Relaxed structures: WPtAu

Films of WPtAu with (100) faces were cut to different thicknesses. Each has the bulk's composition, and bare surfaces. Indices refer to the conventional cell of the ordered crystal (P4/nmm). The in-plane lattice was held at the bulk's, and all atoms relaxed.

WPtAu (P4/nmm), relaxed in r2SCAN+SOC:
{"group": "P4/nmm", "origin": 2, "cell": {"a": 2.788, "c": 12.443}, "sites": [["Au", "2c", 0.25, 0.25, 0.5887], ["Pt", "2c", 0.25, 0.25, 0.2357], ["W", "2c", 0.25, 0.25, 0.9135]]}

The (100) surface of WPtAu (P4/nmm), 4.2 Å film, relaxed in r2SCAN:
9
Lattice="2.7927 0 0 0 12.4628 0 0 0 15.7743" pbc="T T F"
Pt 1.396 9.711 6.362
Au 1.396 5.105 6.527
W 1.396 0.896 6.684
Pt 0 2.871 7.887
Au 0 7.558 7.887
W 0 11.26 7.887
W 1.396 0.896 9.091
Au 1.396 5.105 9.247
Pt 1.396 9.711 9.412

The (100) surface of WPtAu (P4/nmm), 4.2 Å film, relaxed in PBEsol:
9
Lattice="2.7807 0 0 0 12.3188 0 0 0 15.7743" pbc="T T F"
Pt 1.39 9.521 6.43
Au 1.39 5.087 6.537
W 1.39 0.915 6.688
Pt 0 2.888 7.887
Au 0 7.402 7.887
W 0 11.163 7.887
W 1.39 0.915 9.087
Au 1.39 5.087 9.237
Pt 1.39 9.521 9.344

The (100) surface of WPtAu (P4/nmm), 4.2 Å film, relaxed in r2SCAN+SOC:
9
Lattice="2.7884 0 0 0 12.4437 0 0 0 15.7743" pbc="T T F"
Pt 1.394 9.625 6.428
Au 1.394 5.128 6.532
W 1.394 0.925 6.682
Pt 0 2.906 7.887
Au 0 7.486 7.887
W 0 11.281 7.887
W 1.394 0.925 9.092
Au 1.394 5.128 9.243
Pt 1.394 9.625 9.346

The (100) surface of WPtAu (P4/nmm), 5.5 Å film, relaxed in r2SCAN:
12
Lattice="2.7927 0 0 0 12.4628 0 0 0 17.1615" pbc="T T F"
Pt 0 1.808 6.284
W 1.396 12.005 6.626
Au 1.396 4.186 7.169
Pt 1.396 9.304 7.301
Au 0 6.775 7.351
W 1.396 1.328 8.526
W 0 11.135 8.635
Au 1.396 5.688 9.81
Pt 0 3.159 9.86
Au 0 8.277 9.993
W 0 0.458 10.535
Pt 1.396 10.655 10.878

The (100) surface of WPtAu (P4/nmm), 5.5 Å film, relaxed in PBEsol:
12
Lattice="2.7807 0 0 0 12.3188 0 0 0 17.1615" pbc="T T F"
Pt 0 1.75 6.253
W 1.39 11.819 6.615
Au 1.39 4.076 7.256
Pt 1.39 9.162 7.338
Au 0 6.651 7.376
W 1.39 1.319 8.492
W 0 10.999 8.67
Pt 0 3.157 9.824
Au 1.39 5.668 9.786
Au 0 8.242 9.905
W 0 0.5 10.547
Pt 1.39 10.569 10.909

The (100) surface of WPtAu (P4/nmm), 5.5 Å film, relaxed in r2SCAN+SOC:
12
Lattice="2.7884 0 0 0 12.4437 0 0 0 17.1615" pbc="T T F"
Pt 0 1.88 6.314
W 1.394 12.034 6.587
Au 1.394 4.248 7.13
Pt 1.394 9.313 7.272
Au 0 6.802 7.366
W 1.394 1.336 8.525
W 0 11.108 8.636
Au 1.394 5.642 9.795
Pt 0 3.131 9.889
Au 0 8.195 10.031
W 0 0.41 10.575
Pt 1.394 10.564 10.848

The (100) surface of WPtAu (P4/nmm), 6.9 Å film, relaxed in r2SCAN:
15
Lattice="2.7927 0 0 0 12.4628 0 0 0 18.5487" pbc="T T F"
Au 1.396 5.105 6.498
Pt 1.396 9.598 6.559
W 1.396 0.916 6.709
Au 0 7.345 7.617
Pt 0 2.934 7.669
W 0 11.41 7.891
W 1.396 1.191 9.274
Au 1.396 5.208 9.274
Pt 1.396 9.486 9.274
W 0 11.41 10.657
Pt 0 2.934 10.879
Au 0 7.345 10.932
W 1.396 0.916 11.839
Pt 1.396 9.598 11.99
Au 1.396 5.105 12.051

The (100) surface of WPtAu (P4/nmm), 6.9 Å film, relaxed in PBEsol:
15
Lattice="2.7807 0 0 0 12.3188 0 0 0 18.5487" pbc="T T F"
Au 1.39 5.071 6.514
Pt 1.39 9.45 6.587
W 1.39 0.919 6.709
Pt 0 2.926 7.695
Au 0 7.245 7.703
W 0 11.284 7.886
W 1.39 1.179 9.274
Au 1.39 5.114 9.274
Pt 1.39 9.37 9.274
W 0 11.284 10.663
Au 0 7.245 10.846
Pt 0 2.926 10.854
W 1.39 0.919 11.84
Au 1.39 5.071 12.035
Pt 1.39 9.45 11.962

The (100) surface of WPtAu (P4/nmm), 6.9 Å film, relaxed in r2SCAN+SOC:
15
Lattice="2.7884 0 0 0 12.4437 0 0 0 18.5487" pbc="T T F"
Au 1.394 5.097 6.525
Pt 1.394 9.58 6.556
W 1.394 0.91 6.707
Au 0 7.341 7.598
Pt 0 2.932 7.678
W 0 11.388 7.892
W 1.394 1.178 9.274
Au 1.394 5.241 9.274
Pt 1.394 9.447 9.274
W 0 11.388 10.657
Pt 0 2.932 10.87
Au 0 7.341 10.95
W 1.394 0.91 11.841
Au 1.394 5.097 12.024
Pt 1.394 9.58 11.993
